Crystal record: Ti4Co2Al5Ga (I4/mmm)

Ti4Co2Al5Ga was modelled from Mn2CoAl3 (P4/mmm) by replacing Mn by Ti, then replacing 16.7% of the Al by Ga in an ordered pattern.

The DFT code relaxed the cell in r2SCAN, with the DFT code's soft PAW datasets, plane waves to 500 eV, Gaussian smearing of 0.1 eV. A copy was also relaxed with the hybrid HSE06 and PBEsol.

Computing times, on virtual CPUs of a shared AMD EPYC server
Method | k-points | One run
r2SCAN | 8×8×8 | 2.9 min on 1 CPU
PBEsol | 8×8×8 | 87 s on 1 CPU
HSE06 | 8×8×8 | 2.2 min on 16 CPUs
PBEsol+DMFT (w2dynamics) | 10×10×10 | not given
One run is the wall time to compute the 12-atom cell from scratch, at fixed geometry with those k-points, plus any analysis of its bands, orbitals and charges, which differs between methods. DMFT's k-points and times are for primitive cells, which can have fewer atoms, and one run covers its bands and all the iterations of its loop.

r2SCAN tends to overstate a metal's moments. HSE06 tends to make a metal's bands too wide and its moments too large, so a GGA is often nearer to measurement. The density of states is a broadened average over interpolated bands, and can be 20% or more from the value at the Fermi level itself. The spins were started parallel, and another order may lie lower.

data_Ti4Co2Al5Ga
_symmetry_space_group_name_H-M 'I4/mmm'
_symmetry_Int_Tables_number 139
_cell_length_a 4.003
_cell_length_b 4.003
_cell_length_c 21.556
_cell_angle_alpha 90
_cell_angle_beta 90
_cell_angle_gamma 90
loop_
_atom_site_label
_atom_site_fract_x
_atom_site_fract_y
_atom_site_fract_z
Ga1 0 0 0.5
Al1 0 0 0
Al2 0 0 0.3149
Al3 0 0 0.185
Ti1 0 0.5 0.0925
Co1 0 0.5 0.25

Property | r2SCAN | HSE06 | PBEsol
Formation energy (eV/atom) | −0.496 | −0.484 | −0.496
Spin moment per atom (μB) | 0.14 | 0.13 | 0.03
Volume per atom (Å³) | 14.39 | 14.45 | 14.14
Bulk modulus (GPa) | n/a | n/a | 138
Density of states within 0.4 eV of E_F (states/eV per atom) | 0.61 | 0.46 | 0.74
Shear modulus (GPa) | n/a | n/a | 86

It has no band gap in r2SCAN, and the states at the Fermi level are mainly Ti d. It has none in HSE06 either. Dynamical mean-field theory (PBEsol+DMFT in w2dynamics; U = 7.3 eV and J = 0.88 eV on Co d; U = 3.7 eV and J = 0.57 eV on Ti d) describes the paramagnet at 600 K. Such results depend on U and J. The paramagnet is a Fermi liquid. It has a mass enhancement of 1.4 and no large unscreened d moment.

At 0 K, r2SCAN finds no imaginary vibration at the zone centre. Its r2SCAN energy of mixing from Ti2CoAl3 and Ti2CoGa3 in the P4/mmm structure is −32 meV/atom.